Computed properties of Sn4Se5Te3 (P3m1)

This crystal was derived from W4Se5Te3 (P3m1; itself made from WSe2 by substitution) by replacing W by Sn.

PBE+D3(BJ): plane-wave DFT (VASP), gave the structure

Computing times, on virtual CPUs of a shared server
Method | k-points | One run
PBE+D3(BJ) (VASP) | 10×10×1 | 3.6 min on 2 CPUs
One run is the wall time to compute the 12-atom cell from scratch, at fixed geometry with those k-points, plus any analysis of its bands, orbitals and charges, which differs between methods.

The cell's proportions changed by 24% as it relaxed. A machine-learned potential finds that this structure, once disturbed, distorts and gains at least 112 meV per atom. The density of states is a broadened average over interpolated bands, and can be 20% or more from the value at the Fermi level itself.

Property | PBE+D3(BJ)
Formation energy (eV/atom) | −0.151
Volume per atom (Å³) | 27.30
Density of states within 0.4 eV of E_F (states/eV per atom) | 0.51

It has no band gap in PBE+D3(BJ), and the states at the Fermi level are mainly Te p and Se p.

data_Sn4Se5Te3
_symmetry_space_group_name_H-M 'P3m1'
_symmetry_Int_Tables_number 156
_cell_length_a 3.911
_cell_length_b 3.911
_cell_length_c 24.739
_cell_angle_alpha 90
_cell_angle_beta 90
_cell_angle_gamma 120
loop_
_atom_site_label
_atom_site_fract_x
_atom_site_fract_y
_atom_site_fract_z
Se1 0 0 0.5428
Se2 0.3333 0.6667 0.7993
Se3 0 0 0.6903
Se4 0.3333 0.6667 0.3089
Se5 0 0 0.1995
Te1 0.3333 0.6667 0.9569
Te2 0 0 0.0418
Te3 0.3333 0.6667 0.4633
Sn1 0.3333 0.6667 0.625
Sn2 0 0 0.8631
Sn3 0.3333 0.6667 0.1356
Sn4 0 0 0.3736